Relaxed structures: In4GaAl3N8

In In4GaAl3N8, one Al atom in 9 (site 3 of 3) was replaced by B or Sn. All runs used one cell of 48 atoms, in which the atoms and the lattice relaxed.

In4GaAl3N8 (P3m1), relaxed in PBEsol (VASP):
{"group": "P3m1", "cell": {"a": 3.323, "c": 21.802}, "sites": [["Al", "1b", "1/3", "2/3", 0.1136], ["Al", "1c", "2/3", "1/3", 0.0024], ["Al", "1c", "2/3", "1/3", 0.7533], ["Ga", "1c", "2/3", "1/3", 0.5021], ["In", "1b", "1/3", "2/3", 0.3755], ["In", "1b", "1/3", "2/3", 0.6289], ["In", "1b", "1/3", "2/3", 0.8779], ["In", "1c", "2/3", "1/3", 0.2383], ["N", "1b", "1/3", "2/3", 0.0273], ["N", "1b", "1/3", "2/3", 0.2773], ["N", "1b", "1/3", "2/3", 0.5292], ["N", "1b", "1/3", "2/3", 0.7778], ["N", "1c", "2/3", "1/3", 0.1382], ["N", "1c", "2/3", "1/3", 0.4138], ["N", "1c", "2/3", "1/3", 0.6676], ["N", "1c", "2/3", "1/3", 0.9167]]}

In4GaAl3N8 (P3m1), relaxed in r2SCAN-L (VASP):
{"group": "P3m1", "cell": {"a": 3.329, "c": 21.911}, "sites": [["Al", "1b", "1/3", "2/3", 0.1131], ["Al", "1c", "2/3", "1/3", 0.0026], ["Al", "1c", "2/3", "1/3", 0.7534], ["Ga", "1c", "2/3", "1/3", 0.5017], ["In", "1b", "1/3", "2/3", 0.3751], ["In", "1b", "1/3", "2/3", 0.6291], ["In", "1b", "1/3", "2/3", 0.8783], ["In", "1c", "2/3", "1/3", 0.2377], ["N", "1b", "1/3", "2/3", 0.0276], ["N", "1b", "1/3", "2/3", 0.277], ["N", "1b", "1/3", "2/3", 0.5292], ["N", "1b", "1/3", "2/3", 0.7779], ["N", "1c", "2/3", "1/3", 0.1375], ["N", "1c", "2/3", "1/3", 0.4136], ["N", "1c", "2/3", "1/3", 0.6684], ["N", "1c", "2/3", "1/3", 0.9177]]}

B substituting for Al (site 3 of 3) in In4GaAl3N8 (P3m1), 1 in 9, relaxed in r2SCAN (VASP):
{"group": "P31m", "cell": {"a": 5.731, "c": 21.717}, "sites": [["Al", "1a", 0, 0, 0.2451], ["Al", "2b", "1/3", "2/3", 0.2438], ["Al", "2b", "1/3", "2/3", 0.998], ["Al", "3c", 0, 0.3217, 0.8903], ["B", "1a", 0, 0, 0.0028], ["Ga", "1a", 0, 0, 0.4979], ["Ga", "2b", "1/3", "2/3", 0.4977], ["In", "1a", 0, 0, 0.7614], ["In", "2b", "1/3", "2/3", 0.7657], ["In", "3c", 0, 0.3264, 0.1185], ["In", "3c", 0, 0.3339, 0.3696], ["In", "3c", 0, 0.3346, 0.6256], ["N", "1a", 0, 0, 0.0728], ["N", "1a", 0, 0, 0.3305], ["N", "1a", 0, 0, 0.5868], ["N", "1a", 0, 0, 0.8607], ["N", "2b", "1/3", "2/3", 0.0828], ["N", "2b", "1/3", "2/3", 0.3296], ["N", "2b", "1/3", "2/3", 0.5861], ["N", "2b", "1/3", "2/3", 0.8673], ["N", "3c", 0, 0.2993, 0.9763], ["N", "3c", 0, 0.3308, 0.2191], ["N", "3c", 0, 0.3333, 0.4697], ["N", "3c", 0, 0.3374, 0.7243]]}

B substituting for Al (site 3 of 3) in In4GaAl3N8 (P3m1), 1 in 9, relaxed in PBEsol (VASP):
{"group": "P31m", "cell": {"a": 5.722, "c": 21.678}, "sites": [["Al", "1a", 0, 0, 0.245], ["Al", "2b", "1/3", "2/3", 0.2437], ["Al", "2b", "1/3", "2/3", 0.9978], ["Al", "3c", 0, 0.3212, 0.8899], ["B", "1a", 0, 0, 0.002], ["Ga", "1a", 0, 0, 0.498], ["Ga", "2b", "1/3", "2/3", 0.4976], ["In", "1a", 0, 0, 0.761], ["In", "2b", "1/3", "2/3", 0.7657], ["In", "3c", 0, 0.3257, 0.1186], ["In", "3c", 0, 0.334, 0.3699], ["In", "3c", 0, 0.3348, 0.6256], ["N", "1a", 0, 0, 0.0727], ["N", "1a", 0, 0, 0.331], ["N", "1a", 0, 0, 0.5869], ["N", "1a", 0, 0, 0.86], ["N", "2b", "1/3", "2/3", 0.083], ["N", "2b", "1/3", "2/3", 0.3299], ["N", "2b", "1/3", "2/3", 0.5861], ["N", "2b", "1/3", "2/3", 0.8673], ["N", "3c", 0, 0.2944, 0.9763], ["N", "3c", 0, 0.3308, 0.2191], ["N", "3c", 0, 0.3333, 0.47], ["N", "3c", 0, 0.3379, 0.7242]]}

B substituting for Al (site 3 of 3) in In4GaAl3N8 (P3m1), 1 in 9, relaxed in r2SCAN-L (VASP):
{"group": "P31m", "cell": {"a": 5.737, "c": 21.785}, "sites": [["Al", "1a", 0, 0, 0.245], ["Al", "2b", "1/3", "2/3", 0.2436], ["Al", "2b", "1/3", "2/3", 0.9978], ["Al", "3c", 0, 0.322, 0.8904], ["B", "1a", 0, 0, 0.0027], ["Ga", "1a", 0, 0, 0.4983], ["Ga", "2b", "1/3", "2/3", 0.4977], ["In", "1a", 0, 0, 0.7618], ["In", "2b", "1/3", "2/3", 0.7661], ["In", "3c", 0, 0.3265, 0.1184], ["In", "3c", 0, 0.334, 0.3696], ["In", "3c", 0, 0.3349, 0.6258], ["N", "1a", 0, 0, 0.0724], ["N", "1a", 0, 0, 0.3301], ["N", "1a", 0, 0, 0.587], ["N", "1a", 0, 0, 0.8612], ["N", "2b", "1/3", "2/3", 0.0824], ["N", "2b", "1/3", "2/3", 0.3291], ["N", "2b", "1/3", "2/3", 0.586], ["N", "2b", "1/3", "2/3", 0.8676], ["N", "3c", 0, 0.3001, 0.9761], ["N", "3c", 0, 0.3308, 0.2192], ["N", "3c", 0, 0.3331, 0.4698], ["N", "3c", 0, 0.3375, 0.7244]]}

Sn substituting for Al (site 3 of 3) in In4GaAl3N8 (P3m1), 1 in 9, relaxed in r2SCAN (VASP):
{"group": "P31m", "cell": {"a": 5.795, "c": 21.988}, "sites": [["Al", "1a", 0, 0, 0.2485], ["Al", "2b", "1/3", "2/3", 0.2491], ["Al", "2b", "1/3", "2/3", 0.9981], ["Al", "3c", 0, 0.3413, 0.8834], ["Ga", "1a", 0, 0, 0.498], ["Ga", "2b", "1/3", "2/3", 0.4981], ["In", "1a", 0, 0, 0.7611], ["In", "2b", "1/3", "2/3", 0.7588], ["In", "3c", 0, 0.3327, 0.6235], ["In", "3c", 0, 0.333, 0.372], ["In", "3c", 0, 0.3403, 0.1248], ["N", "1a", 0, 0, 0.0886], ["N", "1a", 0, 0, 0.3327], ["N", "1a", 0, 0, 0.5854], ["N", "1a", 0, 0, 0.8664], ["N", "2b", "1/3", "2/3", 0.0828], ["N", "2b", "1/3", "2/3", 0.3332], ["N", "2b", "1/3", "2/3", 0.5858], ["N", "2b", "1/3", "2/3", 0.8606], ["N", "3c", 0, 0.3312, 0.7221], ["N", "3c", 0, 0.3334, 0.4706], ["N", "3c", 0, 0.3345, 0.2236], ["N", "3c", 0, 0.3603, 0.9704], ["Sn", "1a", 0, 0, 0.9949]]}

Sn substituting for Al (site 3 of 3) in In4GaAl3N8 (P3m1), 1 in 9, relaxed in PBEsol (VASP):
{"group": "P31m", "cell": {"a": 5.788, "c": 21.944}, "sites": [["Al", "1a", 0, 0, 0.2484], ["Al", "2b", "1/3", "2/3", 0.2492], ["Al", "2b", "1/3", "2/3", 0.9978], ["Al", "3c", 0, 0.3404, 0.8827], ["Ga", "1a", 0, 0, 0.4981], ["Ga", "2b", "1/3", "2/3", 0.4982], ["In", "1a", 0, 0, 0.7608], ["In", "2b", "1/3", "2/3", 0.7586], ["In", "3c", 0, 0.3327, 0.6235], ["In", "3c", 0, 0.3329, 0.3724], ["In", "3c", 0, 0.3406, 0.1251], ["N", "1a", 0, 0, 0.0892], ["N", "1a", 0, 0, 0.3332], ["N", "1a", 0, 0, 0.5856], ["N", "1a", 0, 0, 0.8653], ["N", "2b", "1/3", "2/3", 0.083], ["N", "2b", "1/3", "2/3", 0.3338], ["N", "2b", "1/3", "2/3", 0.5859], ["N", "2b", "1/3", "2/3", 0.8601], ["N", "3c", 0, 0.3313, 0.7219], ["N", "3c", 0, 0.3333, 0.471], ["N", "3c", 0, 0.3345, 0.2237], ["N", "3c", 0, 0.359, 0.9701], ["Sn", "1a", 0, 0, 0.9953]]}

Sn substituting for Al (site 3 of 3) in In4GaAl3N8 (P3m1), 1 in 9, relaxed in r2SCAN-L (VASP):
{"group": "P31m", "cell": {"a": 5.8, "c": 22.06}, "sites": [["Al", "1a", 0, 0, 0.2483], ["Al", "2b", "1/3", "2/3", 0.2492], ["Al", "2b", "1/3", "2/3", 0.998], ["Al", "3c", 0, 0.3415, 0.8837], ["Ga", "1a", 0, 0, 0.498], ["Ga", "2b", "1/3", "2/3", 0.4982], ["In", "1a", 0, 0, 0.7613], ["In", "2b", "1/3", "2/3", 0.7592], ["In", "3c", 0, 0.3327, 0.6235], ["In", "3c", 0, 0.3328, 0.372], ["In", "3c", 0, 0.3406, 0.1249], ["N", "1a", 0, 0, 0.0885], ["N", "1a", 0, 0, 0.3322], ["N", "1a", 0, 0, 0.5853], ["N", "1a", 0, 0, 0.8669], ["N", "2b", "1/3", "2/3", 0.0824], ["N", "2b", "1/3", "2/3", 0.3329], ["N", "2b", "1/3", "2/3", 0.5856], ["N", "2b", "1/3", "2/3", 0.8609], ["N", "3c", 0, 0.3313, 0.722], ["N", "3c", 0, 0.3333, 0.4706], ["N", "3c", 0, 0.3346, 0.2238], ["N", "3c", 0, 0.3621, 0.9703], ["Sn", "1a", 0, 0, 0.9948]]}
